Mn3GeN2 (P63/mmc)

This crystal was derived from Ti3GeN2 (P63/mmc) by replacing Ti by Mn.

Method
Structure relaxed by r2SCAN in the program VASP. Also run on that structure: AM05+SOC (VASP). Relaxed separately: PBEsol (VASP).

Computing times, on virtual CPUs of a shared Intel Xeon server
Method | k-points | One run
r2SCAN (VASP) | 11×11×2 | not given
PBEsol (VASP) | 11×11×2 | not given
AM05+SOC (VASP) | 11×11×2 | not given
PBEsol+DMFT (w2dynamics) | 16×16×2 | 8.6 min on 8 CPUs
One run is the wall time to compute the 12-atom cell from scratch, at fixed geometry with those k-points, plus any analysis of its bands, orbitals and charges, which differs between methods. DMFT's k-points and times are for primitive cells, which can have fewer atoms, and one run covers its bands and all the iterations of its loop.

r2SCAN tends to overstate a metal's moments. The formation energy's elemental references include antiferromagnetic fcc Mn. The density of states is a broadened average over interpolated bands, and can be 20% or more from the value at the Fermi level itself. The spins were started parallel, and another order may lie lower.

Structure
data_Mn3GeN2
_symmetry_space_group_name_H-M 'P63/mmc'
_symmetry_Int_Tables_number 194
_cell_length_a 2.994
_cell_length_b 2.994
_cell_length_c 17.578
_cell_angle_alpha 90
_cell_angle_beta 90
_cell_angle_gamma 120
loop_
_atom_site_label
_atom_site_fract_x
_atom_site_fract_y
_atom_site_fract_z
N1 0.6667 0.3333 0.065
Mn1 0 0 0
Mn2 0.3333 0.6667 0.1342
Ge1 0 0 0.25

Properties
Property | Method and value
Formation energy (eV/atom) | r2SCAN gives −0.372, PBEsol gives −0.310
Spin moment per atom (μB) | r2SCAN gives 1.84, PBEsol gives 0.69, AM05+SOC gives 1.55
Volume per atom (Å³) | r2SCAN gives 11.38, PBEsol gives 9.65
Density of states within 0.4 eV of E_F (states/eV per atom) | r2SCAN gives 0.44, PBEsol gives 0.77, AM05+SOC gives 0.72

It has no band gap in r2SCAN, and the states at the Fermi level are mainly Mn d. The hybrid HSE06 in the program VASP has no result, as it failed a test of convergence. Dynamical mean-field theory (PBEsol+DMFT in w2dynamics; U = 6.8 eV and J = 0.76 eV on Mn d; a static U of 6 eV on N p) describes the paramagnet at 600 K. Such results depend on U and J, and some true Mott insulators stay metals. The paramagnet is a bad metal, in which d electrons of Mn scatter too strongly to form quasiparticles, so it has no mass enhancement. It has unscreened d moments of up to 4.1 μB.

Stability
At 0 K, the machine-learned potential MACE-MPA-0 finds no imaginary vibration in a supercell of 48 atoms.